Computed properties of Cu2HfSe3 (C2/m)

The starting structure is a calculated one, made by putting other elements into a structure from the Materials Project or the Crystallography Open Database and relaxing it with the learned potential PET-OMat.

The DFT code relaxed the cell in HSE06, with the DFT code's soft PAW datasets, plane waves to 420 eV, Gaussian smearing of 0.02 eV. A copy was also relaxed with r2SCAN, the machine-learned potential MACE-MPA-0 and PBEsol.

Computing times, on virtual CPUs of a shared AMD EPYC server
Method | k-points | One run
HSE06 | 7×4×7 | 77 s on 12 CPUs
PBEsol | 7×4×7 | 90 s on 2 CPUs
r2SCAN | 7×4×7 | 1.8 min on 2 CPUs
r2SCAN+SOC | 7×4×7 | 84 s on 6 CPUs
MACE-MPA-0 | n/a | under 1 s on 1 CPU
One run is the wall time to compute the 12-atom cell from scratch, at fixed geometry with those k-points, plus any analysis of its bands, orbitals and charges, which differs between methods.

data_Cu2HfSe3
_symmetry_space_group_name_H-M 'C2/m'
_symmetry_Int_Tables_number 12
_cell_length_a 19.228
_cell_length_b 3.874
_cell_length_c 6.89
_cell_angle_alpha 90
_cell_angle_beta 95.94
_cell_angle_gamma 90
loop_
_atom_site_label
_atom_site_fract_x
_atom_site_fract_y
_atom_site_fract_z
Cu1 0.0435 0 0.1625
Cu2 0.2927 0 0.5518
Se1 0.0873 0 0.8384
Se2 0.2449 0 0.2133
Se3 0.583 0 0.3537
Hf1 0.6481 0 0.0509

Band gap (eV): HSE06 gives 1.39, r2SCAN gives 0.74, PBEsol gives 0.37
Formation energy (eV/atom): HSE06 gives −0.907, r2SCAN gives −0.857, MACE-MPA-0 gives −0.743, PBEsol gives −0.729
Volume per atom (Å³): HSE06 gives 21.27, r2SCAN gives 20.89, MACE-MPA-0 gives 21.55, PBEsol gives 20.06
Bulk modulus (GPa): MACE-MPA-0 gives 42, PBEsol gives 56
Harmonic-mean electron mass (m_e): r2SCAN gives 0.804, PBEsol gives 0.882
Harmonic-mean hole mass (m_e): r2SCAN gives 0.51, PBEsol gives 0.37

In HSE06 the gap is indirect.

At 0 K, PBEsol finds no imaginary vibration at the zone centre.